Relaxed structures: PdAu

Films of PdAu with (11-20) faces were cut to different thicknesses. Each has the bulk's composition, and bare surfaces. Indices refer to the conventional cell of the ordered crystal (R-3m). On the cubic axes of the simpler crystal in which Pd and Au aren't told apart, (11-20) is of the type {110}. The in-plane lattice was held at the bulk's, and all atoms relaxed.

The (11-20) surface of PdAu (R-3m), 4.3 Å film, relaxed in PBE (VASP):
6
Lattice="4.9251 -0.0007 0 -1.6763 4.687 0 0 0 15.8746" pbc="T T F"
Au -0.838 2.344 6.522
Pd 2.463 0 6.609
Au 0 0 7.937
Pd 1.624 2.343 7.937
Pd 2.463 0 9.266
Au -0.838 2.344 9.353
